Relaxed structures: Nb3Ru

Films of Nb3Ru were cut with (010) or (100) faces. Each has the bulk's composition, and bare surfaces. Indices refer to the conventional cell of the ordered crystal (Immm). On the cubic axes of the simpler crystal in which Nb and Ru aren't told apart, (010) is of the type {110} and (100) is of the type {100}. The in-plane lattice was held at the bulk's, and all atoms relaxed.

Nb3Ru (Immm), relaxed in r2SCAN:
{"group": "Immm", "cell": {"a": 3.221, "b": 4.54, "c": 9.177}, "sites": [["Nb", "2a", 0, 0, 0], ["Nb", "4j", 0, 0.5, 0.2465], ["Ru", "2c", 0, 0, 0.5]]}

Nb3Ru (Immm), relaxed in PBEsol:
{"group": "Immm", "cell": {"a": 3.196, "b": 4.516, "c": 9.079}, "sites": [["Nb", "2a", 0, 0, 0], ["Nb", "4j", 0, 0.5, 0.2471], ["Ru", "2c", 0, 0, 0.5]]}

The (010) surface of Nb3Ru (Immm), 9.0 Å film, relaxed in r2SCAN:
16
Lattice="9.1765 0 0 0 3.2213 0 0 0 19.7735" pbc="T T F"
Nb 2.23 0 6.484
Nb 6.946 0 6.484
Nb 4.588 1.611 6.53
Ru 0 1.611 6.734
Ru 4.588 0 8.702
Nb 0 0 8.752
Nb 2.341 1.611 8.753
Nb 6.835 1.611 8.753
Nb 2.247 0 11.02
Nb 6.93 0 11.02
Nb 4.588 1.611 11.021
Ru 0 1.611 11.072
Ru 4.588 0 13.04
Nb 0 0 13.243
Nb 2.358 1.611 13.289
Nb 6.818 1.611 13.289

The (010) surface of Nb3Ru (Immm), 9.0 Å film, relaxed in PBEsol:
16
Lattice="9.079 0 0 0 3.1962 0 0 0 19.7735" pbc="T T F"
Nb 2.209 0 6.505
Nb 6.87 0 6.505
Nb 4.54 1.598 6.544
Ru 0 1.598 6.74
Ru 4.54 0 8.706
Nb 0 0 8.765
Nb 2.31 1.598 8.76
Nb 6.769 1.598 8.76
Nb 2.23 0 11.013
Nb 6.849 0 11.013
Nb 4.54 1.598 11.009
Ru 0 1.598 11.068
Ru 4.54 0 13.033
Nb 0 0 13.229
Nb 2.33 1.598 13.269
Nb 6.749 1.598 13.269

The (100) surface of Nb3Ru (Immm), 9.6 Å film, relaxed in r2SCAN:
24
Lattice="9.1765 0 0 0 4.5402 0 0 0 20.9938" pbc="T T F"
Nb 2.696 0 6.524
Nb 6.48 0 6.524
Nb 4.588 2.27 6.453
Ru 0 2.27 6.776
Nb 0 0 7.929
Nb 2.257 2.27 8.054
Nb 6.919 2.27 8.054
Ru 4.588 0 8.175
Nb 2.304 0 9.679
Nb 6.873 0 9.679
Ru 0 2.27 9.693
Nb 4.588 2.27 9.737
Nb 0 0 11.256
Ru 4.588 0 11.301
Nb 2.285 2.27 11.314
Nb 6.892 2.27 11.314
Ru 0 2.27 12.818
Nb 2.331 0 12.94
Nb 6.846 0 12.94
Nb 4.588 2.27 13.065
Ru 4.588 0 14.218
Nb 0 0 14.541
Nb 1.892 2.27 14.47
Nb 7.284 2.27 14.47

The (100) surface of Nb3Ru (Immm), 9.6 Å film, relaxed in PBEsol:
24
Lattice="9.079 0 0 0 4.5156 0 0 0 20.9938" pbc="T T F"
Nb 4.54 2.258 6.506
Nb 2.625 0 6.56
Nb 6.454 0 6.56
Ru 0 2.258 6.809
Nb 0 0 7.95
Nb 2.244 2.258 8.082
Nb 6.835 2.258 8.082
Ru 4.54 0 8.185
Nb 2.272 0 9.678
Nb 6.808 0 9.678
Ru 0 2.258 9.697
Nb 4.54 2.258 9.733
Nb 0 0 11.26
Ru 4.54 0 11.297
Nb 2.268 2.258 11.316
Nb 6.811 2.258 11.316
Ru 0 2.258 12.809
Nb 2.296 0 12.912
Nb 6.783 0 12.912
Nb 4.54 2.258 13.044
Ru 4.54 0 14.185
Nb 1.915 2.258 14.434
Nb 7.164 2.258 14.434
Nb 0 0 14.488
